Computed properties of TaCr3VN5 (Cm)

TaCr3VN5 was derived from TaNb3VN5 (Cm; itself made from NbN by substitution) by replacing Nb by Cr.

Method
VASP relaxed the cell in PBEsol, with PBE PAW potentials (N, V_sv, Cr_pv, Ta_pv), a 520 eV cutoff, Gaussian smearing of 0.1 eV. A copy was also relaxed with the machine-learned potential PET-OMat-S.

Computing times, on virtual CPUs of a shared server
Method | k-points | One run
PBEsol (VASP) | 10×5×10 | 2.4 min on 4 CPUs
r2SCAN (VASP) | 10×5×10 | 5.5 min on 4 CPUs
PET-OMat-S | n/a | under 1 s on 1 CPU
One run is the wall time to compute the 10-atom cell from scratch, at fixed geometry with those k-points, plus any analysis of its bands, orbitals and charges, which differs between methods.

The properties listed below are for a state with no moment on Cr. The density of states is a broadened average over interpolated bands, and can be 20% or more from the value at the Fermi level itself. A review of the runs doubts the formation energy from r2SCAN (VASP), as a missing or small moment may come from starting with too little spin, or none.

Structure
The crystal is monoclinic (Cm). Its primitive cell in fractional coordinates:
a, b, c = 2.744, 5.424, 5.945 Å; α, β, γ = 94.95°, 103.34°, 90°
N 0.0737 0.268 0.1474
N 0.6665 0.6693 0.333
N 0.2636 0.0589 0.5271
N 0.8619 0.4766 0.7239
N 0.4677 0.8592 0.9353
V 0.0363 0.6425 0.0726
Cr 0.6368 0.0322 0.2736
Cr 0.2317 0.4383 0.4634
Cr 0.8295 0.8261 0.659
Ta 0.4323 0.2288 0.8647

Properties
Formation energy (eV/atom): PBEsol gives −0.925, PET-OMat-S gives −0.795
Volume per atom (Å³): PBEsol gives 8.58, PET-OMat-S gives 8.80
Bulk modulus (GPa): PET-OMat-S gives 356
Density of states at E_F (states/eV per atom): PBEsol gives 0.69

It has no band gap in PBEsol, and the states at the Fermi level are mainly Cr d.

Stability
At 0 K, PET-OMat-S finds no imaginary vibration in a supercell of 40 atoms.